Relaxed structures: Nb2VN3

Hydrostatic pressure was applied to Nb2VN3. The atoms and the lattice relaxed at each pressure.

Nb2VN3 (P-3m1), unstable to distortion according to a learned potential, relaxed in PBEsol (VASP):
{"group": "P-3m1", "cell": {"a": 3.026, "c": 7.441}, "sites": [["N", "1b", 0, 0, 0.5], ["N", "2d", "1/3", "2/3", 0.8495], ["Nb", "2d", "1/3", "2/3", 0.3252], ["V", "1a", 0, 0, 0]]}

Nb2VN3 (P-3m1), at 1.5 GPa, relaxed in PBEsol (VASP):
{"group": "P-3m1", "cell": {"a": 3.021, "c": 7.431}, "sites": [["N", "1b", 0, 0, 0.5], ["N", "2d", "1/3", "2/3", 0.8496], ["Nb", "2d", "1/3", "2/3", 0.3251], ["V", "1a", 0, 0, 0]]}

Nb2VN3 (P-3m1), at 3 GPa, relaxed in PBEsol (VASP):
{"group": "P-3m1", "cell": {"a": 3.017, "c": 7.42}, "sites": [["N", "1b", 0, 0, 0.5], ["N", "2d", "1/3", "2/3", 0.8497], ["Nb", "2d", "1/3", "2/3", 0.3251], ["V", "1a", 0, 0, 0]]}

Nb2VN3 (P-3m1), at 6 GPa, relaxed in PBEsol (VASP):
{"group": "P-3m1", "cell": {"a": 3.008, "c": 7.4}, "sites": [["N", "1b", 0, 0, 0.5], ["N", "2d", "1/3", "2/3", 0.85], ["Nb", "2d", "1/3", "2/3", 0.325], ["V", "1a", 0, 0, 0]]}
